Cr2RhCu (P4/mmm)

Cr2RhCu was built from Cr2PtCu (P4/mmm) by replacing Pt by Rh.

How was it computed?
We optimised the atoms and lattice with plane-wave PBEsol, keeping the symmetry. For comparison we relaxed it with the hybrid HSE12, the machine-learned potential PET-OMat-S and r2SCAN.

Computing times, on virtual CPUs of a shared AMD EPYC server
Method | k-points | One run
PBEsol | 10×10×5 | 58 s on 1 CPU
r2SCAN | 10×10×5 | 69 s on 1 CPU
HSE12 | 8×8×4 | 1.7 min on 8 CPUs
PET-OMat-S | n/a | under 1 s on 1 CPU
PBEsol+DMFT (w2dynamics) | 18×18×18 | not given
One run is the wall time to compute the 8-atom cell from scratch, at fixed geometry with those k-points, plus any analysis of its bands, orbitals and charges, which differs between methods. DMFT's k-points and times are for primitive cells, which can have fewer atoms, and one run covers its bands and all the iterations of its loop.

HSE12 tends to make a metal's bands too wide and its moments too large, so a GGA is often nearer to measurement. HSE12 is a refit of the screened hybrid HSE06, with more exact exchange. The density of states is a broadened average over interpolated bands, and can be 20% or more from the value at the Fermi level itself. Bulk Cr2RhCu was computed with one antiparallel order, which can lower its symmetry. At its relaxed geometry under PBEsol, the parallel order ends about 45 meV per magnetic atom higher, and no other order was tried.

Where are the atoms?
Tetragonal, P4/mmm (No. 123), with a = 3.576 Å, c = 3.770 Å
Cr 2e (0, 1/2, 1/2)
Cu 1c (1/2, 1/2, 0)
Rh 1a (0, 0, 0)

What is known of its stability?
At 0 K, PET-OMat-S finds no imaginary vibration in a supercell of 32 atoms. In PBEsol it is unstable against its elements.

What does the calculation predict?
Property | PBEsol | HSE12 | PET-OMat-S | r2SCAN
Formation energy (eV/atom) | 0.149 | n/a | 0.150 | 0.087
Volume per atom (Å³) | 12.05 | 14.17 | 12.26 | 13.31
Bulk modulus (GPa) | n/a | n/a | 224 | n/a
Density of states within 0.4 eV of E_F (states/eV per atom) | 1.10 | 0.51 | n/a | 1.09

It has no band gap in PBEsol, and the states at the Fermi level are mainly Cr d and Rh d. It has none in HSE12 either. The hybrid HSE06 in a DFT program has no result, as its electronic state failed the program's own checks. Dynamical mean-field theory (PBEsol+DMFT in w2dynamics; U = 4.5 eV and J = 0.7 eV on Cr d; U = 9.4 eV and J = 0.98 eV on Cu d; U = 4.5 eV and J = 0.67 eV on Rh d) describes the paramagnet at 600 K. Such results depend on U and J. The paramagnet is a metal whose quasiparticles are damped, so its mass enhancement is rough. It has a mass enhancement of 1.9 and unscreened d moments of up to 1.1 μB.